ZnAuAg3 (Cm)

This crystal was built from Au2Ag3 (C2/m) by replacing 50% of the Au by Zn in an ordered pattern.

How was it computed?
The geometry is from r2SCAN (our DFT code, 500 eV cutoff) under symmetry constraints. Values from PBEsol (our DFT code) and the machine-learned potential MACE-MPA-0 follow a separate relaxation.

Computing times, on virtual CPUs of a shared Intel Xeon server
Method | k-points | One run
r2SCAN (our DFT code) | 12×12×9 | 5.9 min on 2 CPUs
r2SCAN (VASP) | 12×12×9 | not given
PBEsol (our DFT code) | 12×12×9 | 7 min on 1 CPU
MS-B86bl (VASP) | 12×12×9 | not given
r2SCAN+SOC (our DFT code) | 12×12×9 | 7.2 min on 4 CPUs
HSE06 (our DFT code) | 10×10×7 | 3.3 min on 8 CPUs
HSE12s (our DFT code) | 10×10×7 | 3 min on 8 CPUs
MACE-MPA-0 | n/a | under 1 s on 1 CPU
One run is the wall time to compute the 5-atom cell from scratch, at fixed geometry with those k-points, plus any analysis of its bands, orbitals and charges, which differs between methods.

The density of states is a broadened average over interpolated bands, and can be 20% or more from the value at the Fermi level itself. A review of the runs doubts the density of states from HSE06 (our DFT code) and HSE12s (our DFT code), as the k-mesh, or the interpolation on it, may be too coarse.

Where are the atoms?
data_ZnAuAg3
_symmetry_space_group_name_H-M 'Cm'
_symmetry_Int_Tables_number 8
_cell_length_a 8.957
_cell_length_b 4.065
_cell_length_c 6.335
_cell_angle_alpha 90
_cell_angle_beta 133.65
_cell_angle_gamma 90
loop_
_atom_site_label
_atom_site_fract_x
_atom_site_fract_y
_atom_site_fract_z
Ag1 0.0003 0 0.0042
Ag2 0.3984 0 0.1947
Ag3 0.6005 0 0.7966
Zn1 0.1964 0 0.5913
Au1 0.8044 0 0.4131

What does the calculation predict?
Method | Formation energy (eV/atom) | Volume per atom (Å³) | Bulk modulus (GPa) | Density of states within 0.4 eV of E_F (states/eV per atom)
r2SCAN | −0.066 | 16.69 | n/a | 0.26
PBEsol | −0.074 | 16.18 | n/a | 0.27
MACE-MPA-0 | −0.073 | 17.33 | 88 | n/a

It has no band gap in r2SCAN. It has none in HSE06 or HSE12s either.

What is known of its stability?
At 0 K, MACE-MPA-0 finds no imaginary vibration in a supercell of 40 atoms.